Relaxed structures: La3CuAl3Si2

In La3CuAl3Si2, one Si atom in 6 was replaced by Ga, In or Sb. All runs used one cell of 27 atoms, in which the atoms and the lattice relaxed.

La3CuAl3Si2 (P31m), relaxed in r2SCAN (our DFT code):
{"group": "P31m", "cell": {"a": 7.234, "c": 4.396}, "sites": [["Al", "3c", 0, 0.2266, 0.5003], ["Cu", "1a", 0, 0, 0.0001], ["La", "3c", 0, 0.5945, 0.9998], ["Si", "2b", "1/3", "2/3", 0.4998]]}

La3CuAl3Si2 (P31m), relaxed in PBEsol (our DFT code):
{"group": "P31m", "cell": {"a": 7.136, "c": 4.354}, "sites": [["Al", "3c", 0, 0.2304, 0.5001], ["Cu", "1a", 0, 0, 0.9998], ["La", "3c", 0, 0.5933, 0], ["Si", "2b", "1/3", "2/3", 0.5]]}

La3CuAl3Si2 (P31m), relaxed in SOGGA (VASP):
{"group": "P31m", "cell": {"a": 7.098, "c": 4.349}, "sites": [["Al", "3c", 0, 0.2316, 0.5], ["Cu", "1a", 0, 0, 0.9998], ["La", "3c", 0, 0.5927, 0], ["Si", "2b", "1/3", "2/3", 0.5]]}

La3CuAl3Si2 (P31m), relaxed in HSE06 (our DFT code):
{"group": "P31m", "cell": {"a": 7.214, "c": 4.4}, "sites": [["Al", "3c", 0, 0.2306, 0.5004], ["Cu", "1a", 0, 0, 0.0003], ["La", "3c", 0, 0.5942, 0.9997], ["Si", "2b", "1/3", "2/3", 0.4997]]}

Ga substituting for Si in La3CuAl3Si2 (P31m), 1 in 6, relaxed in r2SCAN (our DFT code):
{"group": "R3", "cell": {"a": 12.556, "c": 13.218}, "sites": [["Al", "9b", 0.1469, 0.4082, 0.8334], ["Al", "9b", 0.152, 0.4092, 0.5003], ["Al", "9b", 0.1536, 0.4092, 0.1665], ["Cu", "9b", 0.0003, 0.3339, 0.6668], ["Ga", "3a", 0, 0, 0.4998], ["La", "9b", 0.0621, 0.8636, 0.0001], ["La", "9b", 0.0626, 0.8643, 0.3308], ["La", "9b", 0.0636, 0.865, 0.6689], ["Si", "3a", 0, 0, 0.1659], ["Si", "3a", 0, 0, 0.8341], ["Si", "9b", 0.0019, 0.6711, 0.4999]]}

Ga substituting for Si in La3CuAl3Si2 (P31m), 1 in 6, relaxed in PBEsol (our DFT code):
{"group": "R3", "cell": {"a": 12.392, "c": 13.074}, "sites": [["Al", "9b", 0.1514, 0.4097, 0.8336], ["Al", "9b", 0.1541, 0.4091, 0.1666], ["Al", "9b", 0.1543, 0.411, 0.5], ["Cu", "9b", 0.0002, 0.333, 0.0001], ["Ga", "3a", 0, 0, 0.5], ["La", "9b", 0.0614, 0.8638, 0.0001], ["La", "9b", 0.062, 0.8637, 0.3317], ["La", "9b", 0.0628, 0.864, 0.6681], ["Si", "3a", 0, 0, 0.1666], ["Si", "3a", 0, 0, 0.8333], ["Si", "9b", 0.001, 0.6688, 0.4999]]}

Ga substituting for Si in La3CuAl3Si2 (P31m), 1 in 6, relaxed in SOGGA (VASP):
{"group": "R3", "cell": {"a": 12.327, "c": 13.056}, "sites": [["Al", "9b", 0.1527, 0.4102, 0.8336], ["Al", "9b", 0.1543, 0.4091, 0.1666], ["Al", "9b", 0.155, 0.4115, 0.4999], ["Cu", "9b", 0.0002, 0.3329, 0], ["Ga", "3a", 0, 0, 0.5], ["La", "9b", 0.061, 0.8638, 0.0001], ["La", "9b", 0.0616, 0.8634, 0.3319], ["La", "9b", 0.0622, 0.8637, 0.6679], ["Si", "3a", 0, 0, 0.1668], ["Si", "3a", 0, 0, 0.8331], ["Si", "9b", 0.0007, 0.6659, 0.1666]]}

Ga substituting for Si in La3CuAl3Si2 (P31m), 1 in 6, relaxed in HSE06 (our DFT code):
{"group": "R3", "cell": {"a": 12.525, "c": 13.243}, "sites": [["Al", "9b", 0.1481, 0.4095, 0.5001], ["Al", "9b", 0.1559, 0.4114, 0.1671], ["Al", "9b", 0.1568, 0.4097, 0.8332], ["Cu", "9b", 0.0006, 0.3334, 0.6667], ["Ga", "3a", 0, 0, 0.1664], ["La", "9b", 0.062, 0.8633, 0.6669], ["La", "9b", 0.0621, 0.864, 0.9966], ["La", "9b", 0.0638, 0.8651, 0.3363], ["Si", "3a", 0, 0, 0.5011], ["Si", "3a", 0, 0, 0.8322], ["Si", "9b", 0.0031, 0.6635, 0.8332]]}

In substituting for Si in La3CuAl3Si2 (P31m), 1 in 6, relaxed in r2SCAN (our DFT code):
{"group": "R3", "cell": {"a": 12.651, "c": 13.248}, "sites": [["Al", "9b", 0.1406, 0.4092, 0.8329], ["Al", "9b", 0.1521, 0.4066, 0.501], ["Al", "9b", 0.1555, 0.4081, 0.166], ["Cu", "9b", 0.0017, 0.3346, 0.9999], ["In", "3a", 0, 0, 0.5005], ["La", "9b", 0.0622, 0.8622, 0.3244], ["La", "9b", 0.0625, 0.8622, 0], ["La", "9b", 0.0666, 0.8651, 0.6756], ["Si", "3a", 0, 0, 0.1632], ["Si", "3a", 0, 0, 0.8366], ["Si", "9b", 0.0063, 0.6822, 0.5002]]}

In substituting for Si in La3CuAl3Si2 (P31m), 1 in 6, relaxed in PBEsol (our DFT code):
{"group": "R3", "cell": {"a": 12.467, "c": 13.12}, "sites": [["Al", "9b", 0.1497, 0.4103, 0.8336], ["Al", "9b", 0.1528, 0.4058, 0.1659], ["Al", "9b", 0.1543, 0.4105, 0.5004], ["Cu", "9b", 0.0003, 0.3346, 0.6666], ["In", "3a", 0, 0, 0.5003], ["La", "9b", 0.0616, 0.8634, 0.0001], ["La", "9b", 0.0631, 0.862, 0.3273], ["La", "9b", 0.0652, 0.8634, 0.6726], ["Si", "3a", 0, 0, 0.1658], ["Si", "3a", 0, 0, 0.8342], ["Si", "9b", 0.0029, 0.674, 0.5]]}

In substituting for Si in La3CuAl3Si2 (P31m), 1 in 6, relaxed in SOGGA (VASP):
{"group": "R3", "cell": {"a": 12.398, "c": 13.105}, "sites": [["Al", "9b", 0.1517, 0.4107, 0.8337], ["Al", "9b", 0.1525, 0.4054, 0.166], ["Al", "9b", 0.155, 0.4112, 0.5003], ["Cu", "9b", 0.0006, 0.3347, 0.6665], ["In", "3a", 0, 0, 0.5003], ["La", "9b", 0.0612, 0.8635, 0.0001], ["La", "9b", 0.0628, 0.8618, 0.3279], ["La", "9b", 0.0646, 0.8628, 0.6721], ["Si", "3a", 0, 0, 0.1662], ["Si", "3a", 0, 0, 0.8338], ["Si", "9b", 0.0023, 0.6725, 0.5]]}

In substituting for Si in La3CuAl3Si2 (P31m), 1 in 6, relaxed in HSE06 (our DFT code):
{"group": "R3", "cell": {"a": 12.605, "c": 13.288}, "sites": [["Al", "9b", 0.1441, 0.4103, 0.4998], ["Al", "9b", 0.1562, 0.4106, 0.1674], ["Al", "9b", 0.1571, 0.4071, 0.8327], ["Cu", "9b", 0.0019, 0.3343, 0.6665], ["In", "3a", 0, 0, 0.167], ["La", "9b", 0.062, 0.8625, 0.667], ["La", "9b", 0.0621, 0.862, 0.9915], ["La", "9b", 0.0665, 0.8648, 0.3415], ["Si", "3a", 0, 0, 0.5025], ["Si", "3a", 0, 0, 0.8307], ["Si", "9b", 0.0061, 0.6802, 0.1668]]}

Sb substituting for Si in La3CuAl3Si2 (P31m), 1 in 6, relaxed in r2SCAN (our DFT code):
{"group": "R3", "cell": {"a": 12.674, "c": 13.18}, "sites": [["Al", "9b", 0.1402, 0.3971, 0.1658], ["Al", "9b", 0.1505, 0.41, 0.5], ["Al", "9b", 0.1546, 0.4109, 0.8341], ["Cu", "9b", 0.0016, 0.3345, 0.6663], ["La", "9b", 0.0638, 0.8662, 0], ["La", "9b", 0.0662, 0.8629, 0.67], ["La", "9b", 0.0664, 0.8632, 0.3303], ["Sb", "3a", 0, 0, 0.5002], ["Si", "3a", 0, 0, 0.1678], ["Si", "3a", 0, 0, 0.8323], ["Si", "9b", 0.0011, 0.667, 0.1667]]}

Sb substituting for Si in La3CuAl3Si2 (P31m), 1 in 6, relaxed in PBEsol (our DFT code):
{"group": "R3", "cell": {"a": 12.486, "c": 13.071}, "sites": [["Al", "9b", 0.1439, 0.3988, 0.8323], ["Al", "9b", 0.1532, 0.4106, 0.1666], ["Al", "9b", 0.1568, 0.4122, 0.5007], ["Cu", "9b", 0.0016, 0.3345, 0.3329], ["La", "9b", 0.0629, 0.8655, 0.6666], ["La", "9b", 0.0653, 0.8627, 0.337], ["La", "9b", 0.0655, 0.8629, 0.9969], ["Sb", "3a", 0, 0, 0.167], ["Si", "3a", 0, 0, 0.4994], ["Si", "3a", 0, 0, 0.8342], ["Si", "9b", 0.0018, 0.6667, 0.8335]]}

Sb substituting for Si in La3CuAl3Si2 (P31m), 1 in 6, relaxed in SOGGA (VASP):
{"group": "R3", "cell": {"a": 12.416, "c": 13.058}, "sites": [["Al", "9b", 0.1452, 0.3993, 0.1657], ["Al", "9b", 0.154, 0.4109, 0.4999], ["Al", "9b", 0.1574, 0.4124, 0.834], ["Cu", "9b", 0.0017, 0.3346, 0.6663], ["La", "9b", 0.0624, 0.8652, 0.9998], ["La", "9b", 0.0648, 0.8625, 0.6704], ["La", "9b", 0.065, 0.8628, 0.3303], ["Sb", "3a", 0, 0, 0.5004], ["Si", "3a", 0, 0, 0.1674], ["Si", "3a", 0, 0, 0.8328], ["Si", "9b", 0.0018, 0.6667, 0.1668]]}

Sb substituting for Si in La3CuAl3Si2 (P31m), 1 in 6, relaxed in HSE06 (our DFT code):
{"group": "R3", "cell": {"a": 12.631, "c": 13.192}, "sites": [["Al", "9b", 0.1425, 0.3979, 0.8326], ["Al", "9b", 0.1539, 0.411, 0.1667], ["Al", "9b", 0.1575, 0.4128, 0.5007], ["Cu", "9b", 0.0015, 0.3345, 0.3331], ["La", "9b", 0.0637, 0.866, 0.6666], ["La", "9b", 0.0659, 0.8631, 0.9969], ["La", "9b", 0.0659, 0.863, 0.3366], ["Sb", "3a", 0, 0, 0.1669], ["Si", "3a", 0, 0, 0.4991], ["Si", "3a", 0, 0, 0.8342], ["Si", "9b", 0.0011, 0.6668, 0.8334]]}
